Relaxed structures: LiZrNbCu

In LiZrNbCu, every Cu atom was replaced by Co, Ag or Au. Each began in the structure of LiZrNbCu, and the atoms and the lattice relaxed within its symmetry.

LiZrNbAg (Pmm2), held on the lattice of LiZrNbCu, relaxed in PBE:
{"group": "Pmm2", "cell": {"a": 2.731, "b": 4.322, "c": 11.257}, "sites": [["Ag", "1a", 0, 0, 0.3015], ["Ag", "1d", 0.5, 0.5, 0.6975], ["Li", "1b", 0, 0.5, 0.1868], ["Li", "1c", 0.5, 0, 0.8156], ["Nb", "1c", 0.5, 0, 0.0725], ["Nb", "1d", 0.5, 0.5, 0.4217], ["Zr", "1a", 0, 0, 0.5706], ["Zr", "1b", 0, 0.5, 0.9337]]}
